Relaxed structures: LaRu3GeSi

The amount of As in LaRu3GeSi was varied, by putting it in place of one Ge atom in cells of 36 and 24 atoms. In each cell the atoms and the lattice relaxed.

As substituting for Ge in LaRu3GeSi (P-6c2), 16.7% As, relaxed in PBEsol (GPAW):
{"group": "R32", "cell": {"a": 9.705, "c": 22.128}, "sites": [["As", "3b", 0, 0, 0.5], ["Ge", "3a", 0, 0, 0], ["Ge", "6c", 0, 0, 0.1662], ["Ge", "6c", 0, 0, 0.3346], ["La", "9d", 0, 0.6672, 0], ["La", "9e", 0, 0.6686, 0.5], ["Ru", "18f", 0.0114, 0.1759, 0.5818], ["Ru", "18f", 0.0151, 0.1772, 0.9173], ["Ru", "18f", 0.0152, 0.176, 0.2504], ["Si", "9d", 0, 0.3349, 0], ["Si", "9e", 0, 0.3397, 0.5]]}

As substituting for Ge in LaRu3GeSi (P-6c2), 25% As, relaxed in PBEsol (GPAW) (doubtful: the cell's symmetry or starting geometry may have kept it from a lower structure):
{"group": "P312", "cell": {"a": 5.623, "c": 14.704}, "sites": [["As", "1a", 0, 0, 0], ["Ge", "1b", 0, 0, 0.5], ["Ge", "2g", 0, 0, 0.2495], ["La", "1e", "2/3", "1/3", 0], ["La", "1f", "2/3", "1/3", 0.5], ["La", "2i", "2/3", "1/3", 0.2497], ["Ru", "6l", 0.1678, 0.3385, 0.876], ["Ru", "6l", 0.1691, 0.3389, 0.3748], ["Si", "1c", "1/3", "2/3", 0], ["Si", "1d", "1/3", "2/3", 0.5], ["Si", "2h", "1/3", "2/3", 0.2494]]}
